Relaxed structures: BaAu2Ga2

In BaAu2Ga2, one Au atom in 10 was replaced by Pd or Ag. All runs used one cell of 25 atoms, in which the atoms and the lattice relaxed.

BaAu2Ga2 (I4/mmm), relaxed in HSE06:
{"group": "I4/mmm", "cell": {"a": 4.571, "c": 11.242}, "sites": [["Au", "4e", 0, 0, 0.3679], ["Ba", "2a", 0, 0, 0], ["Ga", "4d", 0, 0.5, 0.25]]}

Pd substituting for Au in BaAu2Ga2 (I4/mmm), 1 in 10, relaxed in r2SCAN:
{"group": "I4", "cell": {"a": 10.197, "c": 11.096}, "sites": [["Au", "2a", 0, 0, 0.7725], ["Au", "8c", 0.1003, 0.2994, 0.2666], ["Au", "8c", 0.1039, 0.3004, 0.5358], ["Ba", "2a", 0, 0, 0.4017], ["Ba", "8c", 0.1026, 0.3025, 0.899], ["Ga", "4b", 0, 0.5, 0.1495], ["Ga", "8c", 0.0949, 0.8088, 0.1462], ["Ga", "8c", 0.0975, 0.8005, 0.6518], ["Pd", "2a", 0, 0, 0.0296]]}

Pd substituting for Au in BaAu2Ga2 (I4/mmm), 1 in 10, relaxed in PBEsol:
{"group": "I4", "cell": {"a": 10.102, "c": 10.921}, "sites": [["Au", "2a", 0, 0, 0.7751], ["Au", "8c", 0.1003, 0.2994, 0.2701], ["Au", "8c", 0.1031, 0.3002, 0.5316], ["Ba", "2a", 0, 0, 0.4014], ["Ba", "8c", 0.1019, 0.3015, 0.8992], ["Ga", "4b", 0, 0.5, 0.1496], ["Ga", "8c", 0.0957, 0.8072, 0.1466], ["Ga", "8c", 0.0981, 0.8004, 0.6513], ["Pd", "2a", 0, 0, 0.0291]]}

Pd substituting for Au in BaAu2Ga2 (I4/mmm), 1 in 10, relaxed in HSE06:
{"group": "I4", "cell": {"a": 10.21, "c": 11.186}, "sites": [["Au", "2a", 0, 0, 0.7719], ["Au", "8c", 0.1, 0.2994, 0.2677], ["Au", "8c", 0.1036, 0.3004, 0.5342], ["Ba", "2a", 0, 0, 0.4017], ["Ba", "8c", 0.1019, 0.3016, 0.8992], ["Ga", "4b", 0, 0.5, 0.1495], ["Ga", "8c", 0.0955, 0.8082, 0.1466], ["Ga", "8c", 0.098, 0.8001, 0.6514], ["Pd", "2a", 0, 0, 0.031]]}

Ag substituting for Au in BaAu2Ga2 (I4/mmm), 1 in 10, relaxed in r2SCAN:
{"group": "I4", "cell": {"a": 10.218, "c": 11.136}, "sites": [["Ag", "2a", 0, 0, 0.0224], ["Au", "2a", 0, 0, 0.7648], ["Au", "8c", 0.0999, 0.2994, 0.2676], ["Au", "8c", 0.1022, 0.3006, 0.5349], ["Ba", "2a", 0, 0, 0.4019], ["Ba", "8c", 0.1013, 0.303, 0.8993], ["Ga", "4b", 0, 0.5, 0.1508], ["Ga", "8c", 0.0984, 0.8028, 0.1496], ["Ga", "8c", 0.0995, 0.7987, 0.6509]]}

Ag substituting for Au in BaAu2Ga2 (I4/mmm), 1 in 10, relaxed in PBEsol:
{"group": "I4", "cell": {"a": 10.125, "c": 10.963}, "sites": [["Ag", "2a", 0, 0, 0.0232], ["Au", "2a", 0, 0, 0.7673], ["Au", "8c", 0.0997, 0.2996, 0.2712], ["Au", "8c", 0.1014, 0.3004, 0.5308], ["Ba", "2a", 0, 0, 0.4013], ["Ba", "8c", 0.1006, 0.3018, 0.8993], ["Ga", "4b", 0, 0.5, 0.1506], ["Ga", "8c", 0.0993, 0.8016, 0.1499], ["Ga", "8c", 0.1, 0.7986, 0.6504]]}

Ag substituting for Au in BaAu2Ga2 (I4/mmm), 1 in 10, relaxed in HSE06:
{"group": "I4", "cell": {"a": 10.211, "c": 11.303}, "sites": [["Ag", "2a", 0, 0, 0.019], ["Au", "2a", 0, 0, 0.7632], ["Au", "8c", 0.0994, 0.2992, 0.2693], ["Au", "8c", 0.1029, 0.3011, 0.534], ["Ba", "2a", 0, 0, 0.4029], ["Ba", "8c", 0.1012, 0.3031, 0.8991], ["Ga", "4b", 0, 0.5, 0.1511], ["Ga", "8c", 0.0983, 0.8035, 0.1502], ["Ga", "8c", 0.0997, 0.7975, 0.6506]]}
